Relaxed structures: CuO2

In CuO2 at 20 GPa, every O atom was replaced by N or S. Each began in the structure of CuO2, and the atoms and the lattice relaxed at 20 GPa within its symmetry.

CuO2 (Cmcm), at 20 GPa, relaxed in rev-vdW-DF2 (VASP) (doubtful):
{"group": "Cmcm", "cell": {"a": 2.857, "b": 9.069, "c": 3.854}, "sites": [["Cu", "4c", 0, 0.156, 0.25], ["O", "4c", 0, 0.2007, 0.75], ["O", "4c", 0, 0.481, 0.75]]}

CuN2 (Cmcm), at 20 GPa, relaxed in rev-vdW-DF2 (VASP):
{"group": "Cmcm", "cell": {"a": 2.942, "b": 9.314, "c": 3.599}, "sites": [["Cu", "4c", 0, 0.1541, 0.25], ["N", "4c", 0, 0.2089, 0.75], ["N", "4c", 0, 0.4761, 0.75]]}

CuN2 (Cmcm), at 20 GPa, relaxed in LDA (SIESTA):
{"group": "Cmcm", "cell": {"a": 2.914, "b": 9.111, "c": 3.562}, "sites": [["Cu", "4c", 0, 0.154, 0.25], ["N", "4c", 0, 0.2072, 0.75], ["N", "4c", 0, 0.477, 0.75]]}

CuS2 (Cmcm), at 20 GPa, relaxed in rev-vdW-DF2 (VASP):
{"group": "Cmcm", "cell": {"a": 3.342, "b": 10.221, "c": 4.614}, "sites": [["Cu", "4c", 0, 0.1633, 0.25], ["S", "4c", 0, 0.1842, 0.75], ["S", "4c", 0, 0.4864, 0.75]]}

CuS2 (Cmcm), at 20 GPa, relaxed in r2SCAN+rVV10 (VASP):
{"group": "Cmcm", "cell": {"a": 3.329, "b": 10.228, "c": 4.595}, "sites": [["Cu", "4c", 0, 0.1635, 0.25], ["S", "4c", 0, 0.1846, 0.75], ["S", "4c", 0, 0.4861, 0.75]]}

CuS2 (Cmcm), at 20 GPa, relaxed in LDA (SIESTA):
{"group": "Cmcm", "cell": {"a": 3.295, "b": 10.05, "c": 4.564}, "sites": [["Cu", "4c", 0, 0.1636, 0.25], ["S", "4c", 0, 0.182, 0.75], ["S", "4c", 0, 0.4876, 0.75]]}
